Relaxed structures: PtPd3P

In PtPd3P, one Pt atom in 6 was replaced by Zn, Ag or Ir. All runs used one cell of 30 atoms, in which the atoms and the lattice relaxed.

PtPd3P (C2/m), relaxed in HSE06:
{"group": "C2/m", "cell": {"a": 7.795, "b": 7.826, "c": 5.286, "beta": 111.6}, "sites": [["P", "4i", 0.2487, 0.5, 0.0078], ["Pd", "4i", 0.0753, 0, 0.2822], ["Pd", "8j", 0.1805, 0.2471, 0.7201], ["Pt", "4i", 0.0652, 0.5, 0.2841]]}

Zn substituting for Pt in PtPd3P (C2/m), 1 in 6, relaxed in r2SCAN:
30
Lattice="5.8904 0 4.9294 0 -7.7968 0 5.9066 3.8984 -4.9196" pbc="T T T"
Pd 5.947 -3.898 -3.487
Pt 5.901 0 -3.509
Zn 7.877 -3.898 -1.609
Pd 1.975 -5.844 -1.413
Pd 3.906 -3.898 -1.398
Pd 5.992 -2.053 -1.352
Pd 1.975 -1.953 -1.413
Pt 4.023 0 -1.39
Pd 7.847 0 -1.388
Pd 5.992 2.053 -1.352
Pd 9.747 -2.055 -1.345
Pd 9.747 2.055 -1.345
P 2.039 0 -0.067
P 1.895 -3.898 -0.02
P 5.896 0 0.048
P 9.856 0 -0.039
P 5.786 -3.898 0.079
P 9.907 -3.898 0.139
Pt 7.842 -3.898 1.269
Pd 1.957 -5.853 1.364
Pd 5.88 -5.858 1.421
Pd 3.887 -3.898 1.441
Pd 1.957 -1.944 1.364
Pd 5.88 -1.939 1.421
Pd 9.843 -1.935 1.423
Pt 3.913 0 1.42
Pd 7.887 0 1.403
Pd 9.843 1.935 1.423
Pt 5.85 -3.898 3.498
Pd 5.906 0 3.56

Zn substituting for Pt in PtPd3P (C2/m), 1 in 6, relaxed in PBEsol:
30
Lattice="5.867 0 4.8797 0 -7.7326 0 5.8863 3.8663 -4.874" pbc="T T T"
Pt 5.888 0 -3.466
Pd 5.921 -3.866 -3.449
Zn 7.843 -3.866 -1.577
Pd 1.966 -5.791 -1.405
Pd 3.898 -3.866 -1.395
Pd 1.966 -1.942 -1.405
Pt 3.983 0 -1.387
Pd 7.827 0 -1.382
Pd 5.959 -2.015 -1.35
Pd 9.722 -2.027 -1.347
Pd 5.959 2.015 -1.35
Pd 9.722 2.027 -1.347
P 2.013 0 -0.052
P 1.906 -3.866 -0.017
P 5.88 0 0.03
P 9.813 0 -0.036
P 5.761 -3.866 0.07
P 9.878 -3.866 0.119
Pt 7.819 -3.866 1.266
Pd 1.951 -5.809 1.362
Pd 5.86 -5.804 1.409
Pd 3.868 -3.866 1.428
Pd 1.951 -1.924 1.362
Pd 5.86 -1.928 1.409
Pd 9.804 -1.917 1.409
Pt 3.91 0 1.411
Pd 7.85 0 1.39
Pd 9.804 1.917 1.409
Pt 5.832 -3.866 3.458
Pd 5.885 0 3.515

Zn substituting for Pt in PtPd3P (C2/m), 1 in 6, relaxed in HSE06:
30
Lattice="5.8889 0 4.9269 0 -7.7667 0 5.9007 3.8833 -4.912" pbc="T T T"
Pd 5.949 -3.883 -3.488
Pt 5.893 0 -3.516
Zn 7.873 -3.883 -1.603
Pd 1.975 -5.819 -1.407
Pd 3.901 -3.883 -1.382
Pd 1.975 -1.948 -1.407
Pt 4.034 0 -1.375
Pd 7.837 0 -1.374
Pd 5.992 -2.055 -1.327
Pd 9.738 -2.054 -1.321
Pd 5.992 2.055 -1.327
Pd 9.738 2.054 -1.321
P 2.047 0 -0.074
P 1.882 -3.883 -0.03
P 9.851 0 -0.024
P 5.757 -3.883 0.098
P 9.926 -3.883 0.148
P 5.894 0 0.054
Pt 7.836 -3.883 1.228
Pd 1.954 -5.827 1.341
Pd 1.954 -1.939 1.341
Pd 5.872 -5.838 1.417
Pd 3.879 -3.883 1.441
Pd 5.872 -1.929 1.417
Pd 9.841 -1.932 1.419
Pt 3.902 0 1.409
Pd 7.888 0 1.394
Pd 9.841 1.932 1.419
Pt 5.839 -3.883 3.504
Pd 5.91 0 3.569

Ag substituting for Pt in PtPd3P (C2/m), 1 in 6, relaxed in r2SCAN:
30
Lattice="5.9303 0 4.937 0 -7.7842 0 5.9423 3.8921 -4.9222" pbc="T T T"
Pd 5.963 -3.892 -3.506
Pt 5.921 0 -3.512
Ag 7.921 -3.892 -1.509
Pd 1.985 -5.839 -1.414
Pd 3.924 -3.892 -1.387
Pd 5.934 -1.981 -1.36
Pd 9.903 -1.995 -1.354
Pd 1.985 -1.945 -1.414
Pt 3.985 0 -1.41
Pd 7.902 0 -1.397
Pd 5.934 1.981 -1.36
Pd 9.903 1.995 -1.354
P 1.919 -3.892 0.002
P 2.04 0 -0.032
P 5.916 0 0.031
P 9.923 0 -0.041
P 5.845 -3.892 0.065
P 9.963 -3.892 0.133
Pt 7.901 -3.892 1.34
Pd 1.975 -5.828 1.362
Pd 5.938 -5.841 1.418
Pd 3.936 -3.892 1.442
Pd 1.975 -1.956 1.362
Pd 5.938 -1.943 1.418
Pd 9.889 -1.931 1.422
Pt 3.965 0 1.402
Pd 7.925 0 1.385
Pd 9.889 1.931 1.422
Pt 5.94 -3.892 3.512
Pd 5.953 0 3.553

Ag substituting for Pt in PtPd3P (C2/m), 1 in 6, relaxed in PBEsol:
30
Lattice="5.8986 0 4.8874 0 -7.7276 0 5.9095 3.8638 -4.8715" pbc="T T T"
Pd 5.927 -3.864 -3.465
Pt 5.896 0 -3.466
Ag 7.874 -3.864 -1.473
Pd 1.972 -5.793 -1.401
Pd 3.91 -3.864 -1.384
Pd 5.901 -1.957 -1.358
Pd 9.847 -1.975 -1.352
Pd 1.972 -1.935 -1.401
Pt 3.951 0 -1.4
Pd 7.864 0 -1.385
Pd 5.901 1.957 -1.358
Pd 9.847 1.975 -1.352
P 1.928 -3.864 0.003
P 2.009 0 -0.022
P 5.894 0 0.025
P 9.858 0 -0.032
P 5.817 -3.864 0.055
P 9.91 -3.864 0.112
Pt 7.863 -3.864 1.348
Pd 1.966 -5.789 1.362
Pd 5.907 -5.796 1.406
Pd 3.914 -3.864 1.428
Pd 1.966 -1.939 1.362
Pd 5.907 -1.932 1.406
Pd 9.836 -1.916 1.41
Pt 3.947 0 1.399
Pd 7.879 0 1.382
Pd 9.836 1.916 1.41
Pt 5.905 -3.864 3.473
Pd 5.92 0 3.508

Ag substituting for Pt in PtPd3P (C2/m), 1 in 6, relaxed in HSE06:
30
Lattice="5.9259 0 4.9317 0 -7.7488 0 5.9382 3.8744 -4.9174" pbc="T T T"
Pd 5.957 -3.874 -3.513
Pt 5.915 0 -3.52
Ag 7.915 -3.874 -1.509
Pd 1.986 -5.809 -1.407
Pd 3.922 -3.874 -1.372
Pd 1.986 -1.939 -1.407
Pt 3.985 0 -1.402
Pd 7.899 0 -1.389
Pd 5.932 -1.975 -1.34
Pd 9.896 -1.992 -1.335
Pd 5.932 1.975 -1.34
Pd 9.896 1.992 -1.335
P 1.911 -3.874 -0.004
P 2.045 0 -0.04
P 5.91 0 0.027
P 9.919 0 -0.032
P 5.831 -3.874 0.08
P 9.964 -3.874 0.133
Pd 1.971 -5.803 1.341
Pt 7.895 -3.874 1.318
Pd 1.971 -1.946 1.341
Pd 5.931 -5.814 1.411
Pd 3.932 -3.874 1.437
Pd 5.931 -1.934 1.411
Pd 9.881 -1.925 1.414
Pt 3.962 0 1.385
Pd 7.919 0 1.371
Pd 9.881 1.925 1.414
Pt 5.931 -3.874 3.518
Pd 5.956 0 3.559

Ir substituting for Pt in PtPd3P (C2/m), 1 in 6, relaxed in r2SCAN:
30
Lattice="5.8396 0 4.9224 0 -7.8611 0 5.854 3.9306 -4.9108" pbc="T T T"
Pd 5.864 -3.931 -3.521
Pt 5.827 0 -3.502
Pd 1.952 -5.903 -1.373
Pd 3.879 -3.931 -1.398
Ir 7.842 -3.931 -1.366
Pd 1.952 -1.958 -1.373
Pd 5.856 -1.965 -1.391
Pd 9.747 -1.944 -1.388
Pt 3.929 0 -1.405
Pd 7.774 0 -1.384
Pd 9.747 1.944 -1.388
Pd 5.856 1.965 -1.391
P 5.908 -3.931 -0.082
P 9.681 -3.931 0.023
P 1.962 0 -0.033
P 5.822 0 0.049
P 9.774 0 -0.031
P 1.934 -3.931 0.057
Pd 1.945 -5.904 1.417
Pd 5.84 -5.909 1.386
Pd 3.93 -3.931 1.386
Pt 7.75 -3.931 1.43
Pd 1.945 -1.958 1.417
Pd 5.84 -1.952 1.386
Pd 9.74 -1.975 1.39
Pt 3.857 0 1.418
Pd 7.821 0 1.412
Pd 9.74 1.975 1.39
Pt 5.879 -3.931 3.516
Pd 5.809 0 3.521

Ir substituting for Pt in PtPd3P (C2/m), 1 in 6, relaxed in PBEsol:
30
Lattice="5.8217 0 4.8753 0 -7.7898 0 5.8366 3.8949 -4.8644" pbc="T T T"
Pd 5.836 -3.895 -3.48
Pt 5.823 0 -3.462
Pd 1.946 -5.84 -1.368
Pd 3.879 -3.895 -1.39
Ir 7.801 -3.895 -1.368
Pd 1.946 -1.95 -1.368
Pd 5.836 -1.939 -1.382
Pd 9.717 -1.936 -1.38
Pt 3.902 0 -1.399
Pd 7.762 0 -1.378
Pd 5.836 1.939 -1.382
Pd 9.717 1.936 -1.38
P 5.874 -3.895 -0.064
P 1.938 -3.895 0.046
P 9.666 -3.895 0.013
P 1.947 0 -0.026
P 5.816 0 0.039
P 9.733 0 -0.022
Pd 1.94 -5.86 1.408
Pd 5.824 -5.843 1.379
Pd 3.906 -3.895 1.381
Pt 7.745 -3.895 1.421
Pd 1.94 -1.93 1.408
Pd 5.824 -1.946 1.379
Pd 9.712 -1.948 1.383
Pt 3.862 0 1.412
Pd 7.785 0 1.404
Pd 9.712 1.948 1.383
Pt 5.846 -3.895 3.474
Pd 5.804 0 3.481

Ir substituting for Pt in PtPd3P (C2/m), 1 in 6, relaxed in HSE06:
30
Lattice="5.8215 0 4.9217 0 -7.8415 0 5.827 3.9208 -4.8997" pbc="T T T"
Pd 5.861 -3.921 -3.518
Pt 5.782 0 -3.503
Pd 1.942 -5.907 -1.359
Pd 3.845 -3.921 -1.387
Pd 5.831 -1.975 -1.374
Pd 1.942 -1.934 -1.359
Pd 9.705 -1.922 -1.369
Pt 3.931 0 -1.388
Pd 7.724 0 -1.365
Pd 9.705 1.922 -1.369
Pd 5.831 1.975 -1.374
Ir 7.826 -3.921 -1.341
P 5.889 -3.921 -0.081
P 9.642 -3.921 0.034
P 1.954 0 -0.029
P 9.736 0 -0.025
P 1.928 -3.921 0.058
P 5.799 0 0.055
Pd 1.941 -5.867 1.407
Pd 5.82 -5.914 1.379
Pd 3.939 -3.921 1.375
Pt 7.702 -3.921 1.429
Pd 1.941 -1.975 1.407
Pd 9.705 -1.987 1.384
Pd 5.82 -1.927 1.379
Pt 3.822 0 1.411
Pd 7.813 0 1.409
Pd 9.705 1.987 1.384
Pt 5.876 -3.921 3.53
Pd 5.769 0 3.532
